Relaxed structures: Ti6CN5

The amount of O in Ti6CN5 was varied, by putting it in place of one N atom (site 3 of 3) in cells of 24 and 12 atoms. In each cell the atoms and the lattice relaxed.

Ti6CN5 (C2/m), relaxed in r2SCAN:
{"group": "C2/m", "cell": {"a": 15.607, "b": 3.002, "c": 5.204, "beta": 109.45}, "sites": [["C", "2d", 0, 0.5, 0.5], ["N", "2a", 0, 0, 0], ["N", "4i", 0.1672, 0, 0.4998], ["N", "4i", 0.1681, 0.5, 0.0023], ["Ti", "4i", 0.0827, 0, 0.7476], ["Ti", "4i", 0.083, 0.5, 0.2529], ["Ti", "4i", 0.2497, 0.5, 0.7483]]}

Ti6CN5 (C2/m), relaxed in PBEsol:
{"group": "C2/m", "cell": {"a": 15.502, "b": 2.982, "c": 5.168, "beta": 109.45}, "sites": [["C", "2d", 0, 0.5, 0.5], ["N", "2a", 0, 0, 0], ["N", "4i", 0.1671, 0, 0.4998], ["N", "4i", 0.1679, 0.5, 0.002], ["Ti", "4i", 0.0831, 0, 0.7486], ["Ti", "4i", 0.0831, 0.5, 0.252], ["Ti", "4i", 0.2497, 0.5, 0.7483]]}

O substituting for N (site 3 of 3) in Ti6CN5 (C2/m), 10% O, relaxed in r2SCAN:
24
Lattice="0.0013 -6.0084 -0.0003 1.741 -3.0048 -4.9161 6.0698 -1.5032 4.9083" pbc="T T T"
Ti 2.3 -6.008 -2.863
Ti 2.315 -3.006 -2.81
C 0.871 -4.507 -2.458
C 0.87 -1.502 -2.458
N 5.776 -9.02 -1.642
N 5.771 -6.005 -1.641
Ti 4.333 -7.518 -1.226
Ti 4.33 -4.499 -1.227
N 2.892 -6.007 -0.812
N 2.911 -3.008 -0.817
Ti 1.484 -4.453 -0.447
Ti 1.486 -1.558 -0.448
N 0.001 -3.004 0
O 0 0 0
Ti 6.327 -8.958 0.44
Ti 6.328 -6.063 0.439
N 4.901 -7.509 0.809
N 4.92 -4.51 0.804
Ti 3.482 -6.017 1.219
Ti 3.479 -2.999 1.218
N 2.042 -4.512 1.633
N 2.036 -1.497 1.634
Ti 5.498 -7.511 2.802
Ti 5.512 -4.509 2.855

O substituting for N (site 3 of 3) in Ti6CN5 (C2/m), 10% O, relaxed in PBEsol:
24
Lattice="0.0013 -5.9676 -0.0006 1.7275 -2.9847 -4.8801 6.0299 -1.4927 4.8746" pbc="T T T"
Ti 2.289 -5.967 -2.843
Ti 2.302 -2.985 -2.793
C 0.864 -4.476 -2.44
C 0.864 -1.492 -2.44
N 5.738 -8.958 -1.63
N 5.731 -5.964 -1.629
Ti 4.303 -7.467 -1.214
Ti 4.3 -4.47 -1.217
N 2.869 -5.966 -0.807
N 2.888 -2.987 -0.812
Ti 1.472 -4.426 -0.437
Ti 1.475 -1.545 -0.437
N 0.001 -2.984 0
O 0 0 0
Ti 6.284 -8.9 0.43
Ti 6.286 -6.019 0.431
N 4.871 -7.458 0.806
N 4.89 -4.479 0.801
Ti 3.459 -5.975 1.21
Ti 3.456 -2.978 1.208
N 2.028 -4.48 1.623
N 2.021 -1.487 1.624
Ti 5.456 -7.46 2.787
Ti 5.47 -4.478 2.837

O substituting for N (site 3 of 3) in Ti6CN5 (C2/m), 20% O, relaxed in r2SCAN:
12
Lattice="0 3.0008 0 -1.7522 0 4.9296 6.0701 1.5004 4.9075" pbc="T T T"
O 0 0 0
Ti 0.562 3.001 2.109
C -0.876 1.5 2.465
N 4.04 3.001 3.284
Ti 2.585 1.5 3.689
N 1.158 3.001 4.108
Ti -0.221 1.5 4.453
Ti 4.539 3.001 5.384
N 3.16 1.5 5.729
Ti 1.733 3.001 6.148
N 0.278 1.5 6.553
Ti 3.756 1.5 7.728

O substituting for N (site 3 of 3) in Ti6CN5 (C2/m), 20% O, relaxed in PBEsol:
12
Lattice="0 2.9802 0 -1.739 0 4.8941 6.0303 1.4901 4.8741" pbc="T T T"
O 0 0 0
Ti 0.564 2.98 2.091
C -0.87 1.49 2.447
N 4.014 2.98 3.26
Ti 2.568 1.49 3.665
N 1.149 2.98 4.078
Ti -0.221 1.49 4.43
Ti 4.513 2.98 5.338
N 3.142 1.49 5.691
Ti 1.723 2.98 6.103
N 0.277 1.49 6.508
Ti 3.728 1.49 7.677
